Relaxed structures: MoSeTe

In a sheet of MoSeTe, every Mo atom was replaced by Ti, Sn, W or Re. Each began in the structure of MoSeTe, and the atoms and the in-plane lattice relaxed within its symmetry.

A sheet of TiSeTe, relaxed in PBEsol (VASP):
3
Lattice="3.5415 0 0 -1.7708 3.0671 0 0 0 16.4354" pbc="T T F"
Te 1.771 1.022 6.493
Ti 0 2.045 8.406
Se 1.771 1.022 9.882

A sheet of SnSeTe, unstable to distortion according to a learned potential, relaxed in PBEsol (VASP):
3
Lattice="3.6627 0 0 -1.8314 3.172 0 0 0 16.548" pbc="T T F"
Te 1.831 1.057 6.185
Sn 0 2.115 8.546
Se 1.831 1.057 10.223

A sheet of ReSeTe, unstable to distortion according to a learned potential, relaxed in PBEsol (VASP):
3
Lattice="3.528 0 0 -1.764 3.0553 0 0 0 16.4685" pbc="T T F"
Te 1.764 1.018 6.639
Re 0 2.037 8.363
Se 1.764 1.018 9.83

A sheet of TiSeTe, held on the lattice of MoSeTe, relaxed in PBEsol (VASP):
3
Lattice="3.3798 0 0 -1.6899 2.927 0 0 0 16.4968" pbc="T T F"
Te 1.69 0.976 6.455
Ti 0 1.951 8.435
Se 1.69 0.976 9.983
